Relaxed structures: AuIn2

In AuIn2, one Au atom in 9 (site 1 of 2) was replaced by Pd, Ag or Pt. All runs used one cell of 27 atoms, in which the atoms and the lattice relaxed.

AuIn2 (P31m), relaxed in PBEsol (VASP):
{"group": "P31m", "cell": {"a": 7.616, "c": 3.927}, "sites": [["Au", "1a", 0, 0, 0.9956], ["Au", "2b", "1/3", "2/3", 0.5063], ["In", "3c", 0, 0.3955, 0.0007], ["In", "3c", 0, 0.7296, 0.4966]]}

AuIn2 (P31m), relaxed in r2SCAN (VASP):
{"group": "P31m", "cell": {"a": 7.663, "c": 3.991}, "sites": [["Au", "1a", 0, 0, 0.011], ["Au", "2b", "1/3", "2/3", 0.4817], ["In", "3c", 0, 0.2715, 0.5088], ["In", "3c", 0, 0.606, 0.9998]]}

Pd substituting for Au (site 1 of 2) in AuIn2 (P31m), 1 in 9, relaxed in PBEsol (VASP):
{"group": "R3m", "cell": {"a": 13.183, "c": 11.667}, "sites": [["Au", "3a", 0, 0, 0.3339], ["Au", "3a", 0, 0, 0.6673], ["Au", "18c", 0.0015, 0.3348, 0.8345], ["In", "9b", 0.0881, 0.1762, 0.1599], ["In", "9b", 0.0896, 0.1793, 0.836], ["In", "9b", 0.091, 0.182, 0.5023], ["In", "9b", 0.2007, 0.4014, 0.3332], ["In", "9b", 0.203, 0.4059, 0.0001], ["In", "9b", 0.2036, 0.4072, 0.667], ["Pd", "3a", 0, 0, 0.9962]]}

Pd substituting for Au (site 1 of 2) in AuIn2 (P31m), 1 in 9, relaxed in r2SCAN (VASP):
{"group": "R3m", "cell": {"a": 13.265, "c": 11.843}, "sites": [["Au", "3a", 0, 0, 0.3354], ["Au", "3a", 0, 0, 0.6669], ["Au", "18c", 0.002, 0.3352, 0.8338], ["In", "9b", 0.0881, 0.1762, 0.1604], ["In", "9b", 0.0898, 0.1796, 0.836], ["In", "9b", 0.0918, 0.1836, 0.5028], ["In", "9b", 0.2013, 0.4025, 0.3328], ["In", "9b", 0.2036, 0.4072, 0.0002], ["In", "9b", 0.2044, 0.4088, 0.6673], ["Pd", "3a", 0, 0, 0.9965]]}

Ag substituting for Au (site 1 of 2) in AuIn2 (P31m), 1 in 9, relaxed in PBEsol (VASP):
{"group": "R3m", "cell": {"a": 13.211, "c": 11.754}, "sites": [["Ag", "3a", 0, 0, 0.9959], ["Au", "3a", 0, 0, 0.3312], ["Au", "3a", 0, 0, 0.668], ["Au", "18c", 0.0014, 0.3344, 0.1691], ["In", "9b", 0.0895, 0.1789, 0.5005], ["In", "9b", 0.0902, 0.1804, 0.1643], ["In", "9b", 0.0916, 0.1832, 0.8313], ["In", "9b", 0.201, 0.4019, 0.3342], ["In", "9b", 0.2021, 0.4042, 0.0003], ["In", "9b", 0.2022, 0.4043, 0.6661]]}

Ag substituting for Au (site 1 of 2) in AuIn2 (P31m), 1 in 9, relaxed in r2SCAN (VASP):
{"group": "R3m", "cell": {"a": 13.299, "c": 11.944}, "sites": [["Ag", "3a", 0, 0, 0.9928], ["Au", "3a", 0, 0, 0.3292], ["Au", "3a", 0, 0, 0.6664], ["Au", "18c", 0.0019, 0.3347, 0.1735], ["In", "9b", 0.0897, 0.1793, 0.499], ["In", "9b", 0.0905, 0.181, 0.1629], ["In", "9b", 0.0926, 0.1851, 0.8284], ["In", "9b", 0.2014, 0.4029, 0.3342], ["In", "9b", 0.2025, 0.4051, 0.0004], ["In", "9b", 0.2031, 0.4062, 0.6652]]}

Pt substituting for Au (site 1 of 2) in AuIn2 (P31m), 1 in 9, relaxed in PBEsol (VASP):
{"group": "R3m", "cell": {"a": 13.17, "c": 11.69}, "sites": [["Au", "3a", 0, 0, 0.3354], ["Au", "3a", 0, 0, 0.6647], ["Au", "18c", 0.0022, 0.3347, 0.8342], ["In", "9b", 0.0881, 0.1762, 0.1618], ["In", "9b", 0.0889, 0.1777, 0.8355], ["In", "9b", 0.0917, 0.1834, 0.5014], ["In", "9b", 0.2012, 0.4023, 0.3327], ["In", "9b", 0.2026, 0.4051, 0.0002], ["In", "9b", 0.2036, 0.4073, 0.6673], ["Pt", "3a", 0, 0, 0.9979]]}

Pt substituting for Au (site 1 of 2) in AuIn2 (P31m), 1 in 9, relaxed in r2SCAN (VASP):
{"group": "R3m", "cell": {"a": 13.249, "c": 11.867}, "sites": [["Au", "3a", 0, 0, 0.3366], ["Au", "3a", 0, 0, 0.6644], ["Au", "18c", 0.0029, 0.3352, 0.8333], ["In", "9b", 0.0881, 0.1761, 0.1619], ["In", "9b", 0.0889, 0.1777, 0.8362], ["In", "9b", 0.0925, 0.185, 0.5018], ["In", "9b", 0.2018, 0.4036, 0.3324], ["In", "9b", 0.2032, 0.4065, 0.0002], ["In", "9b", 0.2042, 0.4084, 0.6678], ["Pt", "3a", 0, 0, 0.9983]]}
